Relaxed structures: ScGe2SbSeS4

In ScGe2SbSeS4, every Sb atom was replaced by Ga or In. Each began in the structure of ScGe2SbSeS4, and the atoms and the lattice relaxed within its symmetry.

ScGe2SbSeS4 (Cm), relaxed in PBEsol (our DFT code):
{"group": "Cm", "cell": {"a": 12.12, "b": 5.394, "c": 8.536, "beta": 134.42}, "sites": [["Ge", "2a", 0.282, 0, 0.1944], ["Ge", "2a", 0.4798, 0, 0.9957], ["S", "2a", 0.0166, 0, 0.0301], ["S", "2a", 0.2049, 0, 0.788], ["S", "2a", 0.3188, 0.5, 0.2201], ["S", "2a", 0.3821, 0, 0.5766], ["Sb", "2a", 0.412, 0.5, 0.5923], ["Sc", "2a", 0.1057, 0, 0.4084], ["Se", "2a", 0.0981, 0.5, 0.3944]]}

ScGe2SbSeS4 (Cm), relaxed in LDA (CP2K):
{"group": "Cm", "cell": {"a": 12.004, "b": 5.361, "c": 8.418, "beta": 134.29}, "sites": [["Ge", "2a", 0.2799, 0, 0.1896], ["Ge", "2a", 0.4797, 0, 0.9955], ["S", "2a", 0.0179, 0, 0.0312], ["S", "2a", 0.2085, 0, 0.7933], ["S", "2a", 0.3182, 0.5, 0.2143], ["S", "2a", 0.3824, 0, 0.5782], ["Sb", "2a", 0.4078, 0.5, 0.5883], ["Sc", "2a", 0.1074, 0, 0.4121], ["Se", "2a", 0.0981, 0.5, 0.3976]]}

ScGe2GaSeS4 (Cm), unstable to distortion according to a learned potential, relaxed in r2SCAN (our DFT code):
{"group": "Cm", "cell": {"a": 11.841, "b": 5.367, "c": 8.392, "beta": 134.8}, "sites": [["Ga", "2a", 0.3146, 0, 0.2356], ["Ge", "2a", 0.0809, 0, 0.3685], ["Ge", "2a", 0.489, 0, 0.965], ["S", "2a", 0.0106, 0, 0.0156], ["S", "2a", 0.0776, 0.5, 0.396], ["S", "2a", 0.3054, 0.5, 0.1905], ["S", "2a", 0.4122, 0, 0.6025], ["Sc", "2a", 0.1985, 0.5, 0.7983], ["Se", "2a", 0.2114, 0, 0.8281]]}

ScGe2GaSeS4 (Cm), unstable to distortion according to a learned potential, relaxed in LDA (CP2K):
{"group": "Cm", "cell": {"a": 11.546, "b": 5.234, "c": 8.166, "beta": 134.18}, "sites": [["Ga", "2a", 0.0767, 0, 0.7641], ["Ge", "2a", 0.0198, 0.5, 0.0281], ["Ge", "2a", 0.2114, 0.5, 0.6215], ["S", "2a", 0.1145, 0.5, 0.8114], ["S", "2a", 0.1844, 0, 0.6025], ["S", "2a", 0.3046, 0.5, 0.3951], ["S", "2a", 0.496, 0.5, 0.9865], ["Sc", "2a", 0.4009, 0.5, 0.2021], ["Se", "2a", 0.3917, 0, 0.1887]]}

ScGe2InSeS4 (Cm), unstable to distortion according to a learned potential, relaxed in r2SCAN (our DFT code):
{"group": "Cm", "cell": {"a": 12.129, "b": 5.415, "c": 8.551, "beta": 134.46}, "sites": [["Ge", "2a", 0.0255, 0.5, 0.0401], ["Ge", "2a", 0.2118, 0.5, 0.6311], ["In", "2a", 0.0771, 0, 0.7715], ["S", "2a", 0.123, 0.5, 0.8165], ["S", "2a", 0.1768, 0, 0.5895], ["S", "2a", 0.2977, 0.5, 0.3764], ["S", "2a", 0.49, 0.5, 0.9852], ["Sc", "2a", 0.4018, 0.5, 0.2055], ["Se", "2a", 0.3963, 0, 0.1841]]}

ScGe2InSeS4 (Cm), unstable to distortion according to a learned potential, relaxed in LDA (CP2K):
{"group": "Cm", "cell": {"a": 11.854, "b": 5.308, "c": 8.295, "beta": 134.15}, "sites": [["Ge", "2a", 0.0181, 0.5, 0.0291], ["Ge", "2a", 0.2124, 0.5, 0.623], ["In", "2a", 0.0786, 0, 0.7716], ["S", "2a", 0.1221, 0.5, 0.8183], ["S", "2a", 0.1834, 0, 0.5896], ["S", "2a", 0.2945, 0.5, 0.3776], ["S", "2a", 0.4901, 0.5, 0.9892], ["Sc", "2a", 0.4012, 0.5, 0.2064], ["Se", "2a", 0.3996, 0, 0.1952]]}

ScGe2GaSeS4 (Cm), held on the lattice of ScGe2SbSeS4, relaxed in PBEsol (our DFT code):
{"group": "Cm", "cell": {"a": 12.121, "b": 5.394, "c": 8.537, "beta": 134.42}, "sites": [["Ga", "2a", 0.4401, 0.5, 0.6318], ["Ge", "2a", 0.2939, 0, 0.2141], ["Ge", "2a", 0.4743, 0, 0.9818], ["S", "2a", 0.0034, 0, 0.9857], ["S", "2a", 0.1933, 0, 0.7719], ["S", "2a", 0.3269, 0.5, 0.2663], ["S", "2a", 0.3756, 0, 0.5718], ["Sc", "2a", 0.0967, 0, 0.3988], ["Se", "2a", 0.0958, 0.5, 0.3778]]}

ScGe2GaSeS4 (Cm), held on the lattice of ScGe2SbSeS4, relaxed in r2SCAN (our DFT code):
{"group": "Cm", "cell": {"a": 12.48, "b": 5.468, "c": 8.726, "beta": 133.43}, "sites": [["Ga", "2a", 0.3627, 0, 0.4526], ["Ge", "2a", 0.0567, 0, 0.782], ["Ge", "2a", 0.4625, 0, 0.9891], ["S", "2a", 0.0956, 0.5, 0.7774], ["S", "2a", 0.3112, 0.5, 0.4284], ["S", "2a", 0.4194, 0, 0.2477], ["S", "2a", 0.4696, 0.5, 0.9549], ["Sc", "2a", 0.198, 0.5, 0.5875], ["Se", "2a", 0.2242, 0, 0.5804]]}

ScGe2GaSeS4 (Cm), held on the lattice of ScGe2SbSeS4, relaxed in LDA (CP2K):
{"group": "Cm", "cell": {"a": 11.987, "b": 5.36, "c": 8.394, "beta": 134.13}, "sites": [["Ga", "2a", 0.4407, 0.5, 0.6312], ["Ge", "2a", 0.2931, 0, 0.2118], ["Ge", "2a", 0.4755, 0, 0.9858], ["S", "2a", 0.0042, 0, 0.9903], ["S", "2a", 0.194, 0, 0.772], ["S", "2a", 0.3259, 0.5, 0.2616], ["S", "2a", 0.3757, 0, 0.5716], ["Sc", "2a", 0.0961, 0, 0.3954], ["Se", "2a", 0.0948, 0.5, 0.3803]]}
